Mn2Pt3C (P4332)

The starting structure is that of Li2Pt3B (P4332), with Li replaced by Mn, and B replaced by C.

Method
VASP relaxed the atoms and the lattice in PBE, with PBE PAW potentials (C, Mn_pv, Pt), a 520 eV cutoff, Gaussian smearing of 0.1 eV and 4×4×4 k-points along the computed cell's own vectors. The spins are collinear and spin–orbit coupling is left out, so no moment has an orbital part. An atom's moment is the part within a sphere round it, so the atoms' moments needn't add up to the cell's. In a test, such moments on V to Ni lay typically 0.2 to 0.4 μB from measured ordered moments. In a test, a search of spin orders like the one below ended with antiparallel spins for three in four known antiferromagnets, and with parallel ones for seven in eight ferromagnets.

Computing times, on virtual CPUs of a shared server
Method | k-points | Work | Runs | Total CPU time
PBE (VASP) | 4×4×4 | 1 cell of 24 atoms, relaxed | 7 | 2.8 h
A total includes any relaxation, mostly from another method's geometry, and further runs for band edges, spin states, other properties or references, whose cells and meshes can differ.

The PBE formation energy is against the pure elements, each relaxed by the same method, and has no fitted corrections. In a test on known compounds, such values lay typically 0.05 eV per atom from measured enthalpies, and over 0.18 in one case of ten.

Structure
The crystal is cubic (P4332). Its 24-atom cell in fractional coordinates:
a, b, c = 6.844, 6.844, 6.844 Å; α, β, γ = 90°, 90°, 90°
C 0.875 0.375 0.125
C 0.375 0.125 0.875
C 0.625 0.625 0.625
C 0.125 0.875 0.375
Mn 0.3114 0.3114 0.3114
Mn 0.0614 0.4386 0.5614
Mn 0.5614 0.0614 0.4386
Mn 0.4386 0.5614 0.0614
Mn 0.1886 0.6886 0.8114
Mn 0.9386 0.9386 0.9386
Mn 0.8114 0.1886 0.6886
Mn 0.6886 0.8114 0.1886
Pt 0.1948 0.0552 0.625
Pt 0.4448 0.375 0.6948
Pt 0.0552 0.625 0.1948
Pt 0.9448 0.125 0.3052
Pt 0.3052 0.9448 0.125
Pt 0.6948 0.4448 0.375
Pt 0.5552 0.875 0.8052
Pt 0.625 0.1948 0.0552
Pt 0.375 0.6948 0.4448
Pt 0.875 0.8052 0.5552
Pt 0.125 0.3052 0.9448
Pt 0.8052 0.5552 0.875

Spin moments in μB, in the same order of atoms:
PBE: 0.00 0.00 0.00 0.00 3.60 −3.60 −3.60 −3.60 3.60 −3.60 3.60 3.60 0.00 0.00 0.00 0.00 0.00 0.00 0.00 0.00 0.00 0.00 0.00 0.00

Results
Property | Method and value
Net spin moment of the 24-atom cell | PBE gives 0.00 μB
Formation energy | PBE gives 0.086 eV/atom
Volume | PBE gives 13.36 Å³ per atom

In PBE the state given has antiparallel spins that cancel, and no gap or one of under 0.1 eV. Its spins started with sizes of 4 μB on Mn. The crystal was first relaxed from a start with parallel spins, and two other patterns of signs were then tried at that geometry. The lower lay 368 meV per atom of Mn below the first state, so it was relaxed in its turn and is the one given. The first had parallel spins, with a net moment of 35.42 μB for this cell. An order that wasn't tried may lie lower. The relaxation kept the symmetry of the atoms and their starting spins. Any distortions of under 0.02 Å were then averaged out.

As the formation energy is positive, the crystal is unstable against its elements in this method.